Relaxed structures: Cu8SbAs3

In Cu8SbAs3, one As atom in 6 (site 1 of 2) was replaced by P or Sn. All runs used one cell of 24 atoms, in which the atoms and the lattice relaxed.

Cu8SbAs3 (Amm2), relaxed in PBE (VASP):
{"group": "Amm2", "cell": {"a": 3.865, "b": 7.759, "c": 12.028}, "sites": [["As", "2a", 0, 0, 0.3925], ["As", "4e", 0.5, 0.2497, 0.6051], ["Cu", "2a", 0, 0, 0.1127], ["Cu", "2a", 0, 0, 0.5989], ["Cu", "2b", 0.5, 0, 0.2501], ["Cu", "2b", 0.5, 0, 0.7438], ["Cu", "4d", 0, 0.2497, 0.2475], ["Cu", "4e", 0.5, 0.2396, 0.3976], ["Sb", "2a", 0, 0, 0.9016]]}

P substituting for As (site 1 of 2) in Cu8SbAs3 (Amm2), 1 in 6, relaxed in PBE (VASP):
24
Lattice="0 -7.7012 0 0.0248 0 -7.7435 5.9836 3.8506 3.8524" pbc="T T T"
As 1.239 -1.925 -5.877
P 1.412 -5.776 -5.755
Cu 2.951 -3.876 -5.819
Cu 2.951 0.026 -5.819
Cu 1.168 -3.945 -3.951
Cu 1.168 0.095 -3.951
Cu 2.958 -5.776 -3.874
Sb 4.821 -3.818 -3.858
Cu 2.869 -1.925 -3.925
Sb 4.821 -0.032 -3.858
Cu 2.974 -3.828 -1.956
As 1.267 -1.925 -1.992
Cu 2.974 -0.023 -1.956
As 1.252 -5.776 -1.923
Cu 5.039 -1.925 -1.785
Cu 4.721 1.925 -1.815
Cu 3.065 -1.925 -0.067
As 4.692 -3.875 0.011
Cu 1.342 -3.779 -0.04
Cu 1.342 -0.071 -0.04
As 4.692 0.024 0.011
Cu 2.906 -5.776 0.055
Cu 4.729 -1.925 1.867
Cu 4.772 1.925 1.881

Sn substituting for As (site 1 of 2) in Cu8SbAs3 (Amm2), 1 in 6, relaxed in PBE (VASP):
24
Lattice="0 -7.769 0 -0.0039 0 -7.8027 6.0522 3.8845 3.9044" pbc="T T T"
Sn 1.148 -5.827 -5.846
As 1.291 -1.942 -5.841
Cu 2.992 -5.827 -3.853
Cu 1.218 -3.853 -3.86
Sb 4.868 -3.876 -3.897
Cu 2.945 -1.942 -3.916
Cu 1.218 -0.032 -3.86
Sb 4.868 -0.009 -3.897
Cu 2.989 -3.915 -1.951
Cu 2.989 0.03 -1.951
As 1.292 -5.827 -1.948
As 1.257 -1.942 -1.94
Cu 4.606 -1.942 -1.902
Cu 4.847 1.942 -1.872
Cu 1.383 -3.856 -0.02
As 4.763 -3.875 -0.016
Cu 3.029 -1.942 0.04
Cu 1.383 -0.028 -0.02
As 4.763 -0.009 -0.016
Cu 3.056 1.942 -0.038
Cu 3.036 -3.839 1.94
Cu 4.854 -1.942 1.87
Cu 3.036 -0.045 1.94
Cu 4.752 1.942 1.877
